Relaxed structures: Pb4SeTe3

In Pb4SeTe3, a fraction x of the Te atoms was replaced by S. Every composition used one cell of 8 atoms with 3 of these sites, and the atoms and the lattice relaxed.

Pb4SeTe3 (Cmmm), relaxed in r2SCAN (VASP):
{"group": "Cmmm", "cell": {"a": 9.119, "b": 12.896, "c": 4.561}, "sites": [["Pb", "4g", 0.2393, 0, 0], ["Pb", "4j", 0, 0.2442, 0.5], ["Se", "2d", 0, 0, 0.5], ["Te", "2c", 0, 0.5, 0.5], ["Te", "4e", 0.25, 0.25, 0]]}

Pb4SeTe3 (Cmmm), relaxed in AM05 (VASP):
{"group": "Cmmm", "cell": {"a": 9.019, "b": 12.752, "c": 4.508}, "sites": [["Pb", "4g", 0.2389, 0, 0], ["Pb", "4j", 0, 0.244, 0.5], ["Se", "2d", 0, 0, 0.5], ["Te", "2c", 0, 0.5, 0.5], ["Te", "4e", 0.25, 0.25, 0]]}

Pb4SeTe2S (Cmmm), unstable to distortion according to a learned potential, relaxed in AM05 (VASP):
{"group": "Cmmm", "cell": {"a": 8.852, "b": 12.526, "c": 4.426}, "sites": [["Pb", "4g", 0.245, 0.5, 0], ["Pb", "4j", 0, 0.256, 0.5], ["S", "2c", 0, 0.5, 0.5], ["Se", "2d", 0, 0, 0.5], ["Te", "4e", 0.25, 0.25, 0]]}

Pb4SeTeS2 (Cmmm), unstable to distortion according to a learned potential, relaxed in r2SCAN (VASP):
{"group": "Cmmm", "cell": {"a": 8.739, "b": 12.367, "c": 4.372}, "sites": [["Pb", "4g", 0.2393, 0, 0], ["Pb", "4j", 0, 0.2451, 0.5], ["S", "4e", 0.25, 0.25, 0], ["Se", "2d", 0, 0, 0.5], ["Te", "2c", 0, 0.5, 0.5]]}

Pb4SeTeS2 (Cmmm), unstable to distortion according to a learned potential, relaxed in AM05 (VASP):
{"group": "Cmmm", "cell": {"a": 8.649, "b": 12.237, "c": 4.323}, "sites": [["Pb", "4g", 0.239, 0, 0], ["Pb", "4j", 0, 0.245, 0.5], ["S", "4e", 0.25, 0.25, 0], ["Se", "2d", 0, 0, 0.5], ["Te", "2c", 0, 0.5, 0.5]]}

Pb4SeS3 (Cmmm), relaxed in r2SCAN (VASP):
{"group": "Cmmm", "cell": {"a": 8.522, "b": 12.053, "c": 4.262}, "sites": [["Pb", "4g", 0.2438, 0.5, 0], ["Pb", "4j", 0, 0.253, 0.5], ["S", "2c", 0, 0.5, 0.5], ["S", "4e", 0.25, 0.25, 0], ["Se", "2d", 0, 0, 0.5]]}

Pb4SeS3 (Cmmm), relaxed in AM05 (VASP):
{"group": "Cmmm", "cell": {"a": 8.434, "b": 11.927, "c": 4.217}, "sites": [["Pb", "4g", 0.2435, 0.5, 0], ["Pb", "4j", 0, 0.2531, 0.5], ["S", "2c", 0, 0.5, 0.5], ["S", "4e", 0.25, 0.25, 0], ["Se", "2d", 0, 0, 0.5]]}
